Trigonal Na2Li2V5O12 from first principles

The starting structure is that of Na4Ti5O12 (P-3), with Ti replaced by V, and the Na on one of its sites replaced by Li.

VASP relaxed the atoms and the lattice in PBE+U, with PBE PAW potentials (Li_sv, O, Na_pv, V_pv), a 520 eV cutoff, Gaussian smearing of 0.05 eV, U = 3.25 eV on V d and 5×5×3 k-points along the computed cell's own vectors. r2SCAN was run once at that geometry, with no U, from the same starting spins. The spins are collinear and spin–orbit coupling is left out, so no moment has an orbital part. An atom's moment is the part within a sphere round it, so the atoms' moments needn't add up to the cell's. In a test, such moments on V to Ni lay typically 0.2 to 0.4 μB from measured ordered moments. In a test, a search of spin orders like the one below ended with antiparallel spins for three in four known antiferromagnets, and with parallel ones for seven in eight ferromagnets.

Computing times, on virtual CPUs of a shared server
Method | k-points | Work | Runs | Total CPU time
PBE+U (VASP) | 5×5×3 | 1 cell of 21 atoms, relaxed | 9 | 6.3 h
r2SCAN (VASP) | 5×5×3 | 1 cell of 21 atoms, fixed geometry | 1 | 26 min
A total includes any relaxation, mostly from another method's geometry, and further runs for band edges, spin states, other properties or references, whose cells and meshes can differ.

A machine-learned potential finds that the relaxed structure, once disturbed, distorts and gains about 10 meV per atom or more. In a metal, r2SCAN tends to overstate moments. The PBE+U formation energy is against the pure elements, each relaxed by the same method but with no U on V. It includes the fitted corrections of Wang et al. (2021) that the Materials Project uses: −0.687 eV for each O and −1.700 eV for each V. In a test on known compounds, such values lay typically 0.05 eV per atom from measured enthalpies, and over 0.18 in one case of ten. It doesn't show whether the crystal is stable against other compounds.

Net spin moment of the 21-atom cell: PBE+U gives 5.00 μB, r2SCAN gives 5.00 μB
Formation energy: PBE+U gives −2.378 eV/atom
Volume: PBE+U gives 10.77 Å³ per atom

In PBE+U the state given has parallel spins, and no gap or one of under 0.1 eV. Its spins started with sizes of 3 μB on V. The crystal was first relaxed from a start with parallel spins, and two other patterns of signs were then tried at that geometry. The first state is the one given. The nearest other had antiparallel spins that don't cancel, with a net moment of 1.00 μB for this cell, and lay 20 meV per atom of V above it. An order that wasn't tried may lie lower. The relaxation kept the symmetry of the atoms and their starting spins. Any distortions of under 0.02 Å were then averaged out.

The crystal is trigonal (P-3). Its 21-atom cell in JSON:
{"lattice_angstrom": [[5.2563, 0.0, 0.0], [-2.6282, 4.5521, 0.0], [0.0, 0.0, 9.4493]], "species": ["Li", "Li", "O", "O", "O", "O", "O", "O", "O", "O", "O", "O", "O", "O", "Na", "Na", "V", "V", "V", "V", "V"], "fractional": [[0.0, 0.0, 0.8017], [0.0, 0.0, 0.1983], [0.3992, 0.0192, 0.8816], [0.6201, 0.6008, 0.8816], [0.9808, 0.3799, 0.8816], [0.7609, 0.0947, 0.6299], [0.9053, 0.6661, 0.6299], [0.0192, 0.6201, 0.1184], [0.6661, 0.7609, 0.3701], [0.0947, 0.3339, 0.3701], [0.6008, 0.9808, 0.1184], [0.3339, 0.2391, 0.6299], [0.3799, 0.3992, 0.1184], [0.2391, 0.9053, 0.3701], [0.6667, 0.3333, 0.3945], [0.3333, 0.6667, 0.6055], [0.3333, 0.6667, 0.9748], [0.0, 0.0, 0.5], [0.3333, 0.6667, 0.2778], [0.6667, 0.3333, 0.0252], [0.6667, 0.3333, 0.7222]]}

Spin moments in μB, in the same order of atoms:
PBE+U: 0.00 0.00 −0.03 −0.03 −0.03 −0.07 −0.07 −0.03 −0.07 −0.07 −0.03 −0.07 −0.03 −0.07 0.00 0.00 1.06 1.73 0.76 1.06 0.76
r2SCAN: 0.00 0.00 −0.03 −0.03 −0.03 −0.06 −0.06 −0.03 −0.06 −0.06 −0.03 −0.06 −0.03 −0.06 0.00 0.00 1.11 1.65 0.70 1.11 0.70